Relaxed structures: Li2SrSnS4

A uniaxial stress strained Li2SrSnS4 along [100]. Positive strain is tensile. The atoms and the rest of the lattice relaxed, so that the only stress is the imposed one.

Li2SrSnS4 (I-42m), relaxed in PBEsol (our DFT code):
{"group": "I-42m", "cell": {"a": 6.649, "c": 7.829}, "sites": [["Li", "4d", 0, 0.5, 0.25], ["S", "8i", 0.2087, 0.2087, 0.8242], ["Sn", "2a", 0, 0, 0], ["Sr", "2b", 0, 0, 0.5]]}

Li2SrSnS4 (I-42m), relaxed in PBE (VASP):
{"group": "I-42m", "cell": {"a": 6.702, "c": 8.107}, "sites": [["Li", "4d", 0, 0.5, 0.25], ["S", "8i", 0.2083, 0.2083, 0.8284], ["Sn", "2a", 0, 0, 0], ["Sr", "2b", 0, 0, 0.5]]}

Li2SrSnS4 (I-42m), relaxed in r2SCAN (our DFT code):
{"group": "I-42m", "cell": {"a": 6.691, "c": 8.01}, "sites": [["Li", "4d", 0, 0.5, 0.25], ["S", "8i", 0.2074, 0.2074, 0.8287], ["Sn", "2a", 0, 0, 0], ["Sr", "2b", 0, 0, 0.5]]}

Li2SrSnS4 (I-42m), relaxed in PBE+D3(BJ) (SIESTA):
{"group": "I-42m", "cell": {"a": 6.688, "c": 7.825}, "sites": [["Li", "4d", 0, 0.5, 0.25], ["S", "8i", 0.21, 0.21, 0.8214], ["Sn", "2a", 0, 0, 0], ["Sr", "2b", 0, 0, 0.5]]}

Li2SrSnS4 (I-42m), -1.2% uniaxial strain along [100], relaxed in PBEsol (our DFT code):
{"group": "I222", "cell": {"a": 6.57, "b": 6.665, "c": 7.872}, "sites": [["Li", "4j", 0, 0.5, 0.2504], ["S", "8k", 0.2099, 0.2088, 0.825], ["Sn", "2a", 0, 0, 0], ["Sr", "2c", 0, 0, 0.5]]}

Li2SrSnS4 (I-42m), -1.2% uniaxial strain along [100], relaxed in PBE (VASP):
{"group": "I222", "cell": {"a": 6.621, "b": 6.712, "c": 8.167}, "sites": [["Li", "4j", 0, 0.5, 0.2505], ["S", "8k", 0.2096, 0.2085, 0.8295], ["Sn", "2a", 0, 0, 0], ["Sr", "2c", 0, 0, 0.5]]}

Li2SrSnS4 (I-42m), -1.2% uniaxial strain along [100], relaxed in PBE+D3(BJ) (SIESTA):
{"group": "I222", "cell": {"a": 6.608, "b": 6.705, "c": 7.865}, "sites": [["Li", "4j", 0, 0.5, 0.2504], ["S", "8k", 0.2111, 0.21, 0.8221], ["Sn", "2a", 0, 0, 0], ["Sr", "2c", 0, 0, 0.5]]}

Li2SrSnS4 (I-42m), +1.2% uniaxial strain along [100], relaxed in PBEsol (our DFT code):
{"group": "I222", "cell": {"a": 6.635, "b": 6.729, "c": 7.789}, "sites": [["Li", "4j", 0, 0.5, 0.2506], ["S", "8k", 0.2086, 0.2074, 0.1766], ["Sn", "2a", 0, 0, 0], ["Sr", "2c", 0, 0, 0.5]]}

Li2SrSnS4 (I-42m), +1.2% uniaxial strain along [100], relaxed in PBE (VASP):
{"group": "I222", "cell": {"a": 6.692, "b": 6.782, "c": 8.051}, "sites": [["Li", "4j", 0, 0.5, 0.2508], ["S", "8k", 0.2081, 0.2069, 0.1727], ["Sn", "2a", 0, 0, 0], ["Sr", "2c", 0, 0, 0.5]]}

Li2SrSnS4 (I-42m), +1.2% uniaxial strain along [100], relaxed in PBE+D3(BJ) (SIESTA):
{"group": "I222", "cell": {"a": 6.672, "b": 6.769, "c": 7.79}, "sites": [["Li", "4j", 0, 0.5, 0.2508], ["S", "8k", 0.21, 0.2087, 0.1792], ["Sn", "2a", 0, 0, 0], ["Sr", "2c", 0, 0, 0.5]]}

Li2SrSnS4 (I-42m), +2.4% uniaxial strain along [100], relaxed in PBEsol (our DFT code):
{"group": "I222", "cell": {"a": 6.621, "b": 6.809, "c": 7.752}, "sites": [["Li", "4j", 0, 0.5, 0.2514], ["S", "8k", 0.2086, 0.206, 0.1774], ["Sn", "2a", 0, 0, 0], ["Sr", "2c", 0, 0, 0.5]]}

Li2SrSnS4 (I-42m), +2.4% uniaxial strain along [100], relaxed in PBE (VASP):
{"group": "I222", "cell": {"a": 6.682, "b": 6.862, "c": 8.004}, "sites": [["Li", "4j", 0, 0.5, 0.2518], ["S", "8k", 0.2081, 0.2053, 0.1737], ["Sn", "2a", 0, 0, 0], ["Sr", "2c", 0, 0, 0.5]]}

Li2SrSnS4 (I-42m), +2.4% uniaxial strain along [100], relaxed in r2SCAN (our DFT code):
{"group": "I222", "cell": {"a": 6.668, "b": 6.852, "c": 7.921}, "sites": [["Li", "4j", 0, 0.5, 0.2516], ["S", "8k", 0.2073, 0.2044, 0.173], ["Sn", "2a", 0, 0, 0], ["Sr", "2c", 0, 0, 0.5]]}

Li2SrSnS4 (I-42m), +2.4% uniaxial strain along [100], relaxed in PBE+D3(BJ) (SIESTA):
{"group": "I222", "cell": {"a": 6.657, "b": 6.849, "c": 7.758}, "sites": [["Li", "4j", 0, 0.5, 0.2516], ["S", "8k", 0.2101, 0.2074, 0.1799], ["Sn", "2a", 0, 0, 0], ["Sr", "2c", 0, 0, 0.5]]}

Li2SrSnS4 (I-42m), +2.4% uniaxial strain along [100], other dimensions held, relaxed in PBEsol (our DFT code):
{"group": "I222", "cell": {"a": 6.649, "b": 6.809, "c": 7.829}, "sites": [["Li", "4j", 0, 0.5, 0.2512], ["S", "8k", 0.208, 0.2057, 0.1763], ["Sn", "2a", 0, 0, 0], ["Sr", "2c", 0, 0, 0.5]]}

Li2SrSnS4 (I-42m), +2.4% uniaxial strain along [100], other dimensions held, relaxed in PBE (VASP):
{"group": "I222", "cell": {"a": 6.702, "b": 6.862, "c": 8.107}, "sites": [["Li", "4j", 0, 0.5, 0.2516], ["S", "8k", 0.2077, 0.2053, 0.172], ["Sn", "2a", 0, 0, 0], ["Sr", "2c", 0, 0, 0.5]]}

Li2SrSnS4 (I-42m), +2.4% uniaxial strain along [100], other dimensions held, relaxed in PBE+D3(BJ) (SIESTA):
{"group": "I222", "cell": {"a": 6.688, "b": 6.849, "c": 7.825}, "sites": [["Li", "4j", 0, 0.5, 0.2514], ["S", "8k", 0.2094, 0.2071, 0.179], ["Sn", "2a", 0, 0, 0], ["Sr", "2c", 0, 0, 0.5]]}
